Relaxed structures: ZrTi2H3

In ZrTi2H3, one Ti atom in 8 (site 2 of 2) was replaced by V, Mo or Sn. All runs used one cell of 24 atoms, in which the atoms and the lattice relaxed.

ZrTi2H3 (Pm), relaxed in PBE (VASP):
{"group": "Pm", "cell": {"a": 4.288, "b": 4.742, "c": 6.859, "beta": 108.21}, "sites": [["H", "2c", 0.0226, 0.2465, 0.3456], ["H", "2c", 0.2987, 0.25, 0], ["H", "2c", 0.6771, 0.2536, 0.6544], ["Ti", "1a", 0.1719, 0, 0.1787], ["Ti", "1a", 0.8364, 0, 0.4943], ["Ti", "1b", 0.342, 0.5, 0.5057], ["Ti", "1b", 0.9932, 0.5, 0.8213], ["Zr", "1a", 0.4943, 0, 0.829], ["Zr", "1b", 0.6654, 0.5, 0.171]]}

V substituting for Ti (site 2 of 2) in ZrTi2H3 (Pm), 1 in 8, relaxed in PBE (VASP):
24
Lattice="-4.7819 -0.008 -3.82 4.7819 -0.008 -3.82 0 -7.0437 -1.9223" pbc="T T T"
Zr 1.195 -5.885 -7.988
H 0.029 -2.383 -7.168
Ti 1.195 -3.476 -6.156
Ti -1.174 -5.802 -6.056
Ti 3.564 -5.802 -6.056
Zr -1.197 -1.217 -6.037
H -2.354 -4.629 -5.172
H 0.018 -4.621 -5.19
H 2.373 -4.621 -5.19
H -2.401 -0.053 -4.861
H 0.002 -0.019 -4.925
H 2.389 -0.019 -4.925
Ti -1.17 -3.566 -4.17
Ti 3.561 -3.566 -4.17
Zr 1.195 -5.863 -4.1
Ti 1.195 -1.264 -4.135
V -3.586 -1.24 -4.146
H -2.42 -2.375 -3.348
H 0.03 -2.44 -3.249
H 2.361 -2.44 -3.249
Ti 1.195 -3.465 -2.181
Zr -1.194 -1.209 -2.217
H -0.037 -4.621 -1.352
H 0.01 -0.045 -1.041

Mo substituting for Ti (site 2 of 2) in ZrTi2H3 (Pm), 1 in 8, relaxed in PBE (VASP):
24
Lattice="-4.8281 0.0006 -3.7397 4.8281 0.0006 -3.7397 0 -7.1322 -1.8663" pbc="T T T"
Zr 1.207 -5.953 -7.82
H 0.012 -2.428 -7.001
Ti 1.207 -3.516 -6.008
Ti -1.173 -5.856 -5.918
Ti 3.587 -5.856 -5.918
Zr -1.209 -1.219 -5.91
H -2.378 -4.677 -5.058
H 0.026 -4.671 -5.072
H 2.388 -4.671 -5.072
H -2.403 -0.017 -4.766
H 0.006 -0.005 -4.811
H 2.408 -0.005 -4.811
Ti -1.17 -3.613 -4.072
Ti 3.584 -3.613 -4.072
Mo -3.621 -1.235 -4.054
Zr 1.207 -5.929 -4.009
Ti 1.207 -1.27 -4.049
H -2.426 -2.429 -3.262
H 0.035 -2.466 -3.183
H 2.379 -2.466 -3.183
Zr -1.205 -1.22 -2.17
Ti 1.207 -3.495 -2.113
H -0.036 -4.678 -1.318
H -0.011 -0.017 -1.026

Sn substituting for Ti (site 2 of 2) in ZrTi2H3 (Pm), 1 in 8, relaxed in PBE (VASP):
24
Lattice="-4.8999 0.0153 -3.6414 4.8999 0.0153 -3.6414 0 -7.2797 -1.7926" pbc="T T T"
Zr 1.225 -6.002 -7.584
H -1.691 -6.495 -7.527
Ti 1.225 -3.586 -5.768
H -0.631 -3.148 -5.791
Zr -1.221 -1.203 -5.752
Ti -1.188 -6 -5.735
Ti 3.638 -6 -5.735
H -2.391 -4.757 -4.921
H 0.038 -4.787 -4.86
H 2.412 -4.787 -4.86
H 0.047 0.006 -4.688
H 2.403 0.006 -4.688
H -0.759 -6.51 -3.886
Ti -1.215 -3.627 -3.939
Ti 3.665 -3.627 -3.939
Sn -3.675 -1.33 -3.939
Ti 1.225 -1.281 -3.941
Zr 1.225 -6.097 -3.85
H 0.055 -2.486 -3.092
H 2.395 -2.486 -3.092
H -1.819 -3.164 -2.15
Ti 1.225 -3.651 -2.136
Zr -1.229 -1.218 -2.111
H -0.059 -4.773 -1.28
